Relaxed structures: MnPd14Cu

In MnPd14Cu, one Pd atom in 28 (site 4 of 5) was replaced by Zn or Pt. All runs used one cell of 32 atoms, in which the atoms and the lattice relaxed.

MnPd14Cu (P4/mmm), spin-polarized, relaxed in r2SCAN:
{"group": "P4/mmm", "cell": {"a": 5.488, "c": 7.821}, "sites": [["Cu", "1c", 0.5, 0.5, 0], ["Mn", "1a", 0, 0, 0], ["Pd", "1b", 0, 0, 0.5], ["Pd", "1d", 0.5, 0.5, 0.5], ["Pd", "2e", 0, 0.5, 0.5], ["Pd", "2f", 0, 0.5, 0], ["Pd", "8r", 0.2508, 0.2508, 0.2441]]}

MnPd14Cu (P4/mmm), spin-polarized, relaxed in PBEsol:
{"group": "P4/mmm", "cell": {"a": 5.446, "c": 7.718}, "sites": [["Cu", "1c", 0.5, 0.5, 0], ["Mn", "1a", 0, 0, 0], ["Pd", "1b", 0, 0, 0.5], ["Pd", "1d", 0.5, 0.5, 0.5], ["Pd", "2e", 0, 0.5, 0.5], ["Pd", "2f", 0, 0.5, 0], ["Pd", "8r", 0.2502, 0.2502, 0.2442]]}

MnPd14Cu (P4/mmm), spin-polarized, relaxed in r2SCAN+rVV10:
{"group": "P4/mmm", "cell": {"a": 5.462, "c": 7.784}, "sites": [["Cu", "1c", 0.5, 0.5, 0], ["Mn", "1a", 0, 0, 0], ["Pd", "1b", 0, 0, 0.5], ["Pd", "1d", 0.5, 0.5, 0.5], ["Pd", "2e", 0, 0.5, 0.5], ["Pd", "2f", 0, 0.5, 0], ["Pd", "8r", 0.2508, 0.2508, 0.2443]]}

Zn substituting for Pd (site 4 of 5) in MnPd14Cu (P4/mmm), 1 in 28, spin-polarized, relaxed in r2SCAN:
{"group": "Fmmm", "cell": {"a": 10.995, "b": 11.012, "c": 15.499}, "sites": [["Cu", "8g", 0.2478, 0, 0.5], ["Mn", "8h", 0, 0.2461, 0.5], ["Pd", "4b", 0, 0, 0.5], ["Pd", "8c", 0, 0.25, 0.25], ["Pd", "8d", 0.25, 0, 0.25], ["Pd", "8e", 0.25, 0.25, 0], ["Pd", "8f", 0.25, 0.25, 0.25], ["Pd", "8i", 0, 0, 0.2497], ["Pd", "32p", 0.1235, 0.1228, 0.1191], ["Pd", "32p", 0.126, 0.1251, 0.3775], ["Zn", "4a", 0, 0, 0]]}

Zn substituting for Pd (site 4 of 5) in MnPd14Cu (P4/mmm), 1 in 28, spin-polarized, relaxed in PBEsol:
{"group": "Fmmm", "cell": {"a": 10.914, "b": 10.922, "c": 15.302}, "sites": [["Cu", "8g", 0.2484, 0, 0.5], ["Mn", "8h", 0, 0.2469, 0.5], ["Pd", "4b", 0, 0, 0.5], ["Pd", "8c", 0, 0.25, 0.25], ["Pd", "8d", 0.25, 0, 0.25], ["Pd", "8e", 0.25, 0.25, 0], ["Pd", "8f", 0.25, 0.25, 0.25], ["Pd", "8i", 0, 0, 0.2504], ["Pd", "32p", 0.1233, 0.1232, 0.1196], ["Pd", "32p", 0.1257, 0.1255, 0.3778], ["Zn", "4a", 0, 0, 0]]}

Zn substituting for Pd (site 4 of 5) in MnPd14Cu (P4/mmm), 1 in 28, spin-polarized, relaxed in r2SCAN+rVV10:
{"group": "Fmmm", "cell": {"a": 10.945, "b": 10.961, "c": 15.421}, "sites": [["Cu", "8g", 0.248, 0, 0.5], ["Mn", "8h", 0, 0.2463, 0.5], ["Pd", "4b", 0, 0, 0.5], ["Pd", "8c", 0, 0.25, 0.25], ["Pd", "8d", 0.25, 0, 0.25], ["Pd", "8e", 0.25, 0.25, 0], ["Pd", "8f", 0.25, 0.25, 0.25], ["Pd", "8i", 0, 0, 0.2498], ["Pd", "32p", 0.1235, 0.1228, 0.1193], ["Pd", "32p", 0.126, 0.1251, 0.3775], ["Zn", "4a", 0, 0, 0]]}

Pt substituting for Pd (site 4 of 5) in MnPd14Cu (P4/mmm), 1 in 28, spin-polarized, relaxed in r2SCAN:
{"group": "Fmmm", "cell": {"a": 10.982, "b": 10.984, "c": 15.633}, "sites": [["Cu", "8g", 0.2497, 0, 0], ["Mn", "8h", 0, 0.2499, 0.5], ["Pd", "4b", 0, 0, 0.5], ["Pd", "8c", 0, 0.25, 0.25], ["Pd", "8d", 0.25, 0, 0.25], ["Pd", "8e", 0.25, 0.25, 0], ["Pd", "8f", 0.25, 0.25, 0.25], ["Pd", "8i", 0, 0, 0.2505], ["Pd", "32p", 0.1254, 0.1246, 0.378], ["Pd", "32p", 0.1254, 0.1245, 0.122], ["Pt", "4a", 0, 0, 0]]}

Pt substituting for Pd (site 4 of 5) in MnPd14Cu (P4/mmm), 1 in 28, spin-polarized, relaxed in PBEsol:
{"group": "Fmmm", "cell": {"a": 10.895, "b": 10.897, "c": 15.436}, "sites": [["Cu", "8g", 0.2499, 0, 0.5], ["Mn", "8h", 0, 0.2498, 0.5], ["Pd", "4b", 0, 0, 0.5], ["Pd", "8c", 0, 0.25, 0.25], ["Pd", "8d", 0.25, 0, 0.25], ["Pd", "8e", 0.25, 0.25, 0], ["Pd", "8f", 0.25, 0.25, 0.25], ["Pd", "8i", 0, 0, 0.2503], ["Pd", "32p", 0.125, 0.1249, 0.3779], ["Pd", "32p", 0.1251, 0.1249, 0.122], ["Pt", "4a", 0, 0, 0]]}

Pt substituting for Pd (site 4 of 5) in MnPd14Cu (P4/mmm), 1 in 28, spin-polarized, relaxed in r2SCAN+rVV10:
{"group": "Fmmm", "cell": {"a": 10.93, "b": 10.932, "c": 15.558}, "sites": [["Cu", "8g", 0.2498, 0, 0], ["Mn", "8h", 0, 0.2499, 0.5], ["Pd", "4b", 0, 0, 0.5], ["Pd", "8c", 0, 0.25, 0.25], ["Pd", "8d", 0.25, 0, 0.25], ["Pd", "8e", 0.25, 0.25, 0], ["Pd", "8f", 0.25, 0.25, 0.25], ["Pd", "8i", 0, 0, 0.2504], ["Pd", "32p", 0.1254, 0.1246, 0.3779], ["Pd", "32p", 0.1254, 0.1246, 0.1221], ["Pt", "4a", 0, 0, 0]]}
